Hexagonal ErGdSn from first principles

The starting structure is that of Er2Al (Pnma), with the Er on one of its sites replaced by Gd, and Al replaced by Sn.

VASP relaxed the atoms and the lattice in PBE+U, with PBE PAW potentials (Sn_d, Gd, Er_3), a 520 eV cutoff, Gaussian smearing of 0.1 eV, U = 6 eV on Gd f and 4×5×3 k-points along the computed cell's own vectors. The spins are collinear and spin–orbit coupling is left out, so no moment has an orbital part. An atom's moment is the part within a sphere round it, so the atoms' moments needn't add up to the cell's. In a test, a search of spin orders like the one below ended with antiparallel spins for three in four known antiferromagnets, and with parallel ones for seven in eight ferromagnets.

Computing times, on virtual CPUs of a shared server
Method | k-points | Work | Runs | Total CPU time
PBE+U (VASP) | 4×5×3 | 1 cell of 12 atoms, relaxed | 6 | 44 h
A total includes any relaxation, mostly from another method's geometry, and further runs for band edges, spin states, other properties or references, whose cells and meshes can differ.

The 4f electrons of Er are frozen in the core, as in Er³⁺, so no computed moment includes theirs. By Hund's rules the free ion has 9 μB, from spin and orbit together, and a crystal's field can lower that. The PBE+U formation energy is against the pure elements, each relaxed by the same method, and has no fitted corrections. In a test on known compounds, such values lay typically 0.05 eV per atom from measured enthalpies, and over 0.18 in one case of ten. It doesn't show whether the crystal is stable against other compounds.

Net spin moment of the 12-atom cell, without the 4f electrons of Er: PBE+U gives 33.63 μB
Formation energy: PBE+U gives −0.572 eV/atom
Volume: PBE+U gives 27.66 Å³ per atom

In PBE+U the state given has parallel spins, and no gap or one of under 0.1 eV. Its spins started with sizes of 7 μB on Gd. The crystal was first relaxed from a start with parallel spins, and two other patterns of signs were then tried at that geometry. The first state is the one given. The nearest other had antiparallel spins that cancel, and lay 6 meV per atom of Gd above it. So small a difference leaves the true order open. The relaxation kept the symmetry of the atoms and their starting spins. Any distortions of under 0.02 Å were then averaged out. The crystal started in the space group Pnma and ended in P63/mmc.

The crystal is hexagonal (P63/mmc). Its 12-atom cell in fractional coordinates:
a, b, c = 6.596, 5.39, 9.335 Å; α, β, γ = 90°, 90°, 90°
Sn 0.75 0.75 0.4167
Sn 0.25 0.75 0.0833
Sn 0.25 0.25 0.5833
Sn 0.75 0.25 0.9167
Gd 0.5 0.75 0.75
Gd 0 0.75 0.75
Gd 0.5 0.25 0.25
Gd 0 0.25 0.25
Er 0.25 0.75 0.4167
Er 0.75 0.75 0.0833
Er 0.75 0.25 0.5833
Er 0.25 0.25 0.9167

Spin moments in μB, without the 4f electrons of Er, in the same order of atoms:
PBE+U: −0.07 −0.07 −0.07 −0.07 7.21 7.21 7.21 7.21 0.40 0.40 0.40 0.40